Ga5NAs4 (Imm2)

The starting structure is that of GaAs (F-43m), with 1/5 of the As replaced by N in one ordered arrangement.

Method
We optimised the atoms and lattice with plane-wave r2SCAN in VASP, keeping the symmetry. For comparison we relaxed it with PBEsol (VASP) and the machine-learned potential PET-OMat-S.

Computing times, on virtual CPUs of a shared Intel Xeon server
Method | k-points | One run
r2SCAN (VASP) | 8×8×8 | 2.7 min on 16 CPUs
PBEsol (VASP) | 8×8×8 | 2.9 min on 6 CPUs
revTPSS (VASP) | 8×8×8 | 8.6 min on 6 CPUs
PET-OMat-S | n/a | under 1 s on 1 CPU
One run is the wall time to compute the 10-atom cell from scratch, at fixed geometry with those k-points, plus any analysis of its bands, orbitals and charges, which differs between methods.

The density of states is a broadened average over interpolated bands, and can be 20% or more from the value at the Fermi level itself.

Structure
data_Ga5NAs4
_symmetry_space_group_name_H-M 'Imm2'
_symmetry_Int_Tables_number 44
_cell_length_a 3.854
_cell_length_b 19.377
_cell_length_c 5.379
_cell_angle_alpha 90
_cell_angle_beta 90
_cell_angle_gamma 90
loop_
_atom_site_label
_atom_site_fract_x
_atom_site_fract_y
_atom_site_fract_z
N1 0 0.5 0.2408
Ga1 0 0 0.9334
Ga2 0 0.4183 0.0209
Ga3 0 0.2009 0.0182
As1 0 0.0925 0.2467
As2 0 0.3079 0.2522

Properties
Method | Formation energy (eV/atom) | Volume per atom (Å³) | Bulk modulus (GPa) | Density of states at E_F (states/eV per atom)
r2SCAN | −0.358 | 20.08 | n/a | 0.01
PBEsol | −0.247 | 19.98 | n/a | 0.03
PET-OMat-S | −0.243 | 20.89 | 68 | n/a

It has no band gap in r2SCAN.

Stability
At 0 K, PET-OMat-S finds no imaginary vibration in a supercell of 80 atoms.